Relaxed structures: InSnSb

In InSnSb, a fraction x of the Sn atoms was replaced by Pb. Every composition used one cell of 9 atoms with 3 of these sites, and the atoms and the lattice relaxed.

InSnSb (P3m1), relaxed in r2SCAN-L (VASP):
{"group": "P3m1", "cell": {"a": 4.305, "c": 5.549}, "sites": [["In", "1a", 0, 0, 0.9991], ["Sb", "1c", "2/3", "1/3", 0.3391], ["Sn", "1b", "1/3", "2/3", 0.6351]]}

InSnSb (P3m1), relaxed in AM05 (SIESTA):
{"group": "P3m1", "cell": {"a": 4.267, "c": 5.47}, "sites": [["In", "1a", 0, 0, 0.003], ["Sb", "1c", "2/3", "1/3", 0.6663], ["Sn", "1b", "1/3", "2/3", 0.3574]]}

In3Sn2PbSb3 (R3), relaxed in PBEsol (our DFT code):
{"group": "R3", "cell": {"a": 7.414, "c": 16.295}, "sites": [["In", "9b", 0.0137, 0.6767, 0.668], ["Pb", "3a", 0, 0, 0.2167], ["Sb", "9b", 0.0039, 0.3439, 0.1084], ["Sn", "3a", 0, 0, 0.5485], ["Sn", "3a", 0, 0, 0.8788]]}

In3Sn2PbSb3 (R3), relaxed in r2SCAN-L (VASP):
{"group": "R3", "cell": {"a": 7.548, "c": 16.588}, "sites": [["In", "9b", 0.0141, 0.6782, 0.0025], ["Pb", "3a", 0, 0, 0.5472], ["Sb", "9b", 0.0026, 0.3442, 0.4434], ["Sn", "3a", 0, 0, 0.2099], ["Sn", "3a", 0, 0, 0.8785]]}

In3Sn2PbSb3 (R3), relaxed in HSE06 (our DFT code):
{"group": "R3", "cell": {"a": 7.48, "c": 16.62}, "sites": [["In", "9b", 0.0138, 0.678, 0.0023], ["Pb", "3a", 0, 0, 0.5472], ["Sb", "9b", 0.0028, 0.3439, 0.4438], ["Sn", "3a", 0, 0, 0.2095], ["Sn", "3a", 0, 0, 0.8783]]}

In3Sn2PbSb3 (R3), relaxed in AM05 (SIESTA):
{"group": "R3", "cell": {"a": 7.462, "c": 16.403}, "sites": [["In", "9b", 0.0143, 0.6771, 0.0015], ["Pb", "3a", 0, 0, 0.5496], ["Sb", "9b", 0.0042, 0.3445, 0.4419], ["Sn", "3a", 0, 0, 0.2117], ["Sn", "3a", 0, 0, 0.8818]]}

In3SnPb2Sb3 (R3), relaxed in PBEsol (our DFT code):
{"group": "R3", "cell": {"a": 7.484, "c": 16.287}, "sites": [["In", "9b", 0.0044, 0.6816, 0.337], ["Pb", "3a", 0, 0, 0.547], ["Pb", "3a", 0, 0, 0.8846], ["Sb", "9b", 0.0121, 0.3398, 0.7725], ["Sn", "3a", 0, 0, 0.2133]]}

In3SnPb2Sb3 (R3), relaxed in HSE06 (our DFT code):
{"group": "R3", "cell": {"a": 7.583, "c": 16.496}, "sites": [["In", "9b", 0.0045, 0.682, 0.3387], ["Pb", "3a", 0, 0, 0.5441], ["Pb", "3a", 0, 0, 0.8812], ["Sb", "9b", 0.0127, 0.341, 0.7737], ["Sn", "3a", 0, 0, 0.2106]]}

InPbSb (P3m1), relaxed in r2SCAN (our DFT code):
{"group": "P3m1", "cell": {"a": 4.433, "c": 5.482}, "sites": [["In", "1a", 0, 0, 0.9767], ["Pb", "1b", "1/3", "2/3", 0.36], ["Sb", "1c", "2/3", "1/3", 0.69]]}

InPbSb (P3m1), relaxed in PBEsol (our DFT code):
{"group": "P3m1", "cell": {"a": 4.358, "c": 5.444}, "sites": [["In", "1a", 0, 0, 0.9817], ["Pb", "1b", "1/3", "2/3", 0.3543], ["Sb", "1c", "2/3", "1/3", 0.6907]]}

InPbSb (P3m1), relaxed in r2SCAN-L (VASP):
{"group": "P3m1", "cell": {"a": 4.481, "c": 5.467}, "sites": [["In", "1a", 0, 0, 0.9746], ["Pb", "1b", "1/3", "2/3", 0.3637], ["Sb", "1c", "2/3", "1/3", 0.6883]]}

InPbSb (P3m1), relaxed in HSE06 (our DFT code):
{"group": "P3m1", "cell": {"a": 4.451, "c": 5.454}, "sites": [["In", "1a", 0, 0, 0.0255], ["Pb", "1b", "1/3", "2/3", 0.6352], ["Sb", "1c", "2/3", "1/3", 0.3126]]}

InPbSb (P3m1), relaxed in AM05 (SIESTA):
{"group": "P3m1", "cell": {"a": 4.387, "c": 5.479}, "sites": [["In", "1a", 0, 0, 0.9806], ["Pb", "1b", "1/3", "2/3", 0.3551], ["Sb", "1c", "2/3", "1/3", 0.691]]}
